Relaxed structures: Zr2SSeTe2

Sheets with different numbers of (100) layers were taken from layered Zr2SSeTe2, stacked as in the bulk. Indices refer to the conventional cell of the ordered crystal (Pm). On the hexagonal axes of the simpler crystal in which S and Se aren't told apart, (100) is of the type {0001}. Each sheet stands free in vacuum, and its atoms and in-plane lattice relaxed.

Zr2SSeTe2 (Pm), relaxed in rVV10:
{"group": "Pm", "cell": {"a": 6.451, "b": 3.885, "c": 6.723, "beta": 90.16}, "sites": [["S", "1b", 0.7701, 0.5, 0.8322], ["Se", "1a", 0.7416, 0, 0.3332], ["Te", "1a", 0.2738, 0, 0.668], ["Te", "1b", 0.2679, 0.5, 0.1667], ["Zr", "1a", 0.9707, 0, 0.996], ["Zr", "1b", 0.9759, 0.5, 0.5039]]}

A sheet of Zr2SSeTe2 (Pm), 1 layer, relaxed in r2SCAN+D3(BJ):
6
Lattice="3.8699 0 0 0 6.6926 0 0 0 16.4338" pbc="T T F"
Se 0 4.467 6.527
S 1.935 1.109 6.728
Zr 0 0.021 7.999
Zr 1.935 3.323 7.996
Te 0 2.243 9.885
Te 1.935 5.568 9.869

A sheet of Zr2SSeTe2 (Pm), 1 layer, relaxed in rVV10:
6
Lattice="3.8844 0 0 0 6.7212 0 0 0 16.4338" pbc="T T F"
Se 0 4.488 6.489
S 1.942 1.114 6.703
Zr 0 0.023 7.99
Zr 1.942 3.336 7.988
Te 0 2.252 9.926
Te 1.942 5.591 9.908

A sheet of Zr2SSeTe2 (Pm), 2 layers, relaxed in r2SCAN+D3(BJ):
12
Lattice="3.8641 0 0 0 6.6832 0 0 0 22.885" pbc="T T F"
Se 0 4.457 6.528
S 1.932 1.115 6.72
Zr 0 0.023 7.989
Zr 1.932 3.322 8.008
Te 0 2.232 9.888
Te 1.932 5.571 9.863
Se 0 4.473 12.987
S 1.932 1.127 13.167
Zr 0 0.04 14.448
Zr 1.932 3.332 14.454
Te 0 2.251 16.343
Te 1.932 5.58 16.319

A sheet of Zr2SSeTe2 (Pm), 2 layers, relaxed in rVV10:
12
Lattice="3.883 0 0 0 6.7174 0 0 0 22.885" pbc="T T F"
Se 0 4.481 6.479
S 1.942 1.121 6.684
Zr 0 0.024 7.966
Zr 1.942 3.337 7.991
Te 0 2.241 9.918
Te 1.942 5.601 9.889
Se 0 4.496 12.959
S 1.942 1.133 13.15
Zr 0 0.043 14.452
Zr 1.942 3.347 14.461
Te 0 2.262 16.396
Te 1.942 5.608 16.369

A sheet of Zr2SSeTe2 (Pm), 3 layers, relaxed in r2SCAN+D3(BJ):
18
Lattice="3.8619 0 0 0 6.6801 0 0 0 29.3362" pbc="T T F"
Se 0 4.455 6.534
S 1.931 1.114 6.727
Zr 0 0.023 7.996
Zr 1.931 3.32 8.016
Te 0 2.231 9.896
Te 1.931 5.569 9.871
Se 0 4.467 12.989
S 1.931 1.133 13.161
Zr 0 0.041 14.438
Zr 1.931 3.333 14.466
Te 0 2.242 16.344
Te 1.931 5.587 16.311
Se 0 4.489 19.43
S 1.931 1.145 19.611
Zr 0 0.059 20.892
Zr 1.931 3.349 20.899
Te 0 2.268 22.788
Te 1.931 5.596 22.765

A sheet of Zr2SSeTe2 (Pm), 3 layers, relaxed in rVV10:
18
Lattice="3.8829 0 0 0 6.7166 0 0 0 29.3362" pbc="T T F"
Se 0 4.48 6.476
S 1.941 1.121 6.681
Zr 0 0.024 7.963
Zr 1.941 3.337 7.988
Te 0 2.241 9.915
Te 1.941 5.601 9.885
Se 0 4.491 12.949
S 1.941 1.139 13.132
Zr 0 0.044 14.429
Zr 1.941 3.348 14.462
Te 1.941 5.619 16.349
Te 0 2.253 16.386
Se 0 4.515 19.414
S 1.941 1.152 19.605
Zr 0 0.062 20.907
Zr 1.941 3.365 20.916
Te 1.941 5.626 22.825
Te 0 2.281 22.852

A sheet of Zr2SSeTe2 (Pm), 4 layers, relaxed in r2SCAN+D3(BJ):
24
Lattice="3.8607 0 0 0 6.6781 0 0 0 35.7873" pbc="T T F"
Se 0 4.454 6.53
S 1.93 1.114 6.723
Zr 0 0.023 7.993
Zr 1.93 3.319 8.012
Te 0 2.23 9.894
Te 1.93 5.567 9.869
Se 0 4.466 12.991
S 1.93 1.132 13.163
Zr 0 0.042 14.442
Zr 1.93 3.332 14.468
Te 0 2.242 16.347
Te 1.93 5.585 16.315
Se 0 4.484 19.436
S 1.93 1.15 19.609
Zr 0 0.059 20.887
Zr 1.93 3.35 20.913
Te 0 2.26 22.792
Te 1.93 5.603 22.759
Se 0 4.507 25.884
S 1.93 1.163 26.065
Zr 0 0.077 27.347
Zr 1.93 3.366 27.353
Te 0 2.286 29.244
Te 1.93 5.612 29.221

A sheet of Zr2SSeTe2 (Pm), 4 layers, relaxed in rVV10:
24
Lattice="3.8828 0 0 0 6.7164 0 0 0 35.7873" pbc="T T F"
Se 0 4.48 6.473
S 1.941 1.121 6.678
Zr 0 0.024 7.96
Zr 1.941 3.337 7.985
Te 0 2.241 9.912
Te 1.941 5.6 9.883
Se 0 4.491 12.945
S 1.941 1.139 13.128
Zr 0 0.044 14.426
Zr 1.941 3.348 14.458
Te 1.941 5.619 16.345
Te 0 2.253 16.383
Se 0 4.51 19.403
S 1.941 1.158 19.587
Zr 0 0.062 20.884
Zr 1.941 3.367 20.917
Te 0 2.271 22.841
Te 1.941 5.637 22.804
Se 0 4.533 25.868
S 1.941 1.17 26.06
Zr 0 0.08 27.362
Zr 1.941 3.383 27.37
Te 0 2.299 29.306
Te 1.941 5.644 29.279
